Computed properties of Ge2HfSe2Te2 (C2/m)

Ge2HfSe2Te2 was derived from Ge2PtSe2Te2 (C2/m) by replacing Pt by Hf.

The geometry is from rev-vdW-DF2 (VASP, 500 eV cutoff) under symmetry constraints. Single-point runs followed with TASK (VASP). Values from r2SCAN+rVV10 (VASP) follow a separate relaxation.

Computing times, on virtual CPUs of a shared Intel Xeon server
Method | k-points | One run
rev-vdW-DF2 (VASP) | 10×10×5 | 3.2 min on 12 CPUs
r2SCAN+rVV10 (VASP) | 10×10×5 | 6.7 min on 16 CPUs
TASK (VASP) | 10×10×5 | 5.7 min on 6 CPUs
One run is the wall time to compute the 7-atom cell from scratch, at fixed geometry with those k-points, plus any analysis of its bands, orbitals and charges, which differs between methods.

An atom moved by 1.6 Å as the cell relaxed, so its bonds may not be those that it was built with. Spin-orbit coupling is left out of the properties listed below, though the crystal holds Te. TASK is a meta-GGA for band gaps, whose exchange depends strongly on the kinetic energy density, with LDA correlation. The density of states is a broadened average over interpolated bands, and can be 20% or more from the value at the Fermi level itself.

The crystal is monoclinic (C2/m). Its primitive cell in fractional coordinates:
a, b, c = 6.701, 6.701, 9.257 Å; α, β, γ = 118.05°, 118.05°, 33.07°
Ge 0.1973 0.1973 0.3175
Ge 0.8027 0.8027 0.6825
Se 0.1533 0.1533 0.5562
Se 0.8467 0.8467 0.4438
Te 0.4148 0.4148 0.1399
Te 0.5852 0.5852 0.8601
Hf 0 0 0

Method | Band gap (eV) | Formation energy (eV/atom) | Volume per atom (Å³) | Density of states at E_F (states/eV per atom)
rev-vdW-DF2 | 0.00 | −0.378 | 28.24 | 0.13
r2SCAN+rVV10 | 0.00 | −0.446 | 28.34 | 0.05
TASK | 0.11 | n/a | n/a | n/a

It has no band gap in rev-vdW-DF2, and the states at the Fermi level are mainly Hf d and Te p.